Relaxed structures: Cs2AuPBr6

In Cs2AuPBr6, every Au atom was replaced by Cu, Ag, In or Hg. Each began in the structure of Cs2AuPBr6, and the atoms and the lattice relaxed within its symmetry.

Cs2CuPBr6 (P4/mmm), unstable to distortion according to a learned potential, relaxed in PBEsol:
{"group": "P4/mmm", "cell": {"a": 5.137, "c": 10.781}, "sites": [["Br", "2e", 0, 0.5, 0.5], ["Br", "2f", 0, 0.5, 0], ["Br", "2h", 0.5, 0.5, 0.2626], ["Cs", "2g", 0, 0, 0.2393], ["Cu", "1c", 0.5, 0.5, 0], ["P", "1d", 0.5, 0.5, 0.5]]}

Cs2AgPBr6 (P4/mmm), unstable to distortion according to a learned potential, relaxed in PBEsol:
{"group": "P4/mmm", "cell": {"a": 5.243, "c": 11.055}, "sites": [["Ag", "1c", 0.5, 0.5, 0], ["Br", "2e", 0, 0.5, 0.5], ["Br", "2f", 0, 0.5, 0], ["Br", "2h", 0.5, 0.5, 0.2711], ["Cs", "2g", 0, 0, 0.2411], ["P", "1d", 0.5, 0.5, 0.5]]}

Cs2InPBr6 (P4/mmm), unstable to distortion according to a learned potential, relaxed in r2SCAN:
{"group": "P4/mmm", "cell": {"a": 5.546, "c": 11.04}, "sites": [["Br", "2e", 0, 0.5, 0.5], ["Br", "2f", 0, 0.5, 0], ["Br", "2h", 0.5, 0.5, 0.2652], ["Cs", "2g", 0, 0, 0.2574], ["In", "1c", 0.5, 0.5, 0], ["P", "1d", 0.5, 0.5, 0.5]]}

Cs2InPBr6 (P4/mmm), unstable to distortion according to a learned potential, relaxed in PBEsol:
{"group": "P4/mmm", "cell": {"a": 5.475, "c": 10.929}, "sites": [["Br", "2e", 0, 0.5, 0.5], ["Br", "2f", 0, 0.5, 0], ["Br", "2h", 0.5, 0.5, 0.2664], ["Cs", "2g", 0, 0, 0.2574], ["In", "1c", 0.5, 0.5, 0], ["P", "1d", 0.5, 0.5, 0.5]]}

Cs2HgPBr6 (P4/mmm), unstable to distortion according to a learned potential, relaxed in PBEsol:
{"group": "P4/mmm", "cell": {"a": 5.383, "c": 11.053}, "sites": [["Br", "2e", 0, 0.5, 0.5], ["Br", "2f", 0, 0.5, 0], ["Br", "2h", 0.5, 0.5, 0.2713], ["Cs", "2g", 0, 0, 0.2519], ["Hg", "1c", 0.5, 0.5, 0], ["P", "1d", 0.5, 0.5, 0.5]]}

Cs2AgPBr6 (P4/mmm), held on the lattice of Cs2AuPBr6, relaxed in r2SCAN:
{"group": "P4/mmm", "cell": {"a": 5.281, "c": 11.444}, "sites": [["Ag", "1c", 0.5, 0.5, 0], ["Br", "2e", 0, 0.5, 0.5], ["Br", "2f", 0, 0.5, 0], ["Br", "2h", 0.5, 0.5, 0.2762], ["Cs", "2g", 0, 0, 0.2406], ["P", "1d", 0.5, 0.5, 0.5]]}

Cs2AgPBr6 (P4/mmm), held on the lattice of Cs2AuPBr6, relaxed in PBEsol:
{"group": "P4/mmm", "cell": {"a": 5.219, "c": 11.171}, "sites": [["Ag", "1c", 0.5, 0.5, 0], ["Br", "2e", 0, 0.5, 0.5], ["Br", "2f", 0, 0.5, 0], ["Br", "2h", 0.5, 0.5, 0.2726], ["Cs", "2g", 0, 0, 0.2411], ["P", "1d", 0.5, 0.5, 0.5]]}
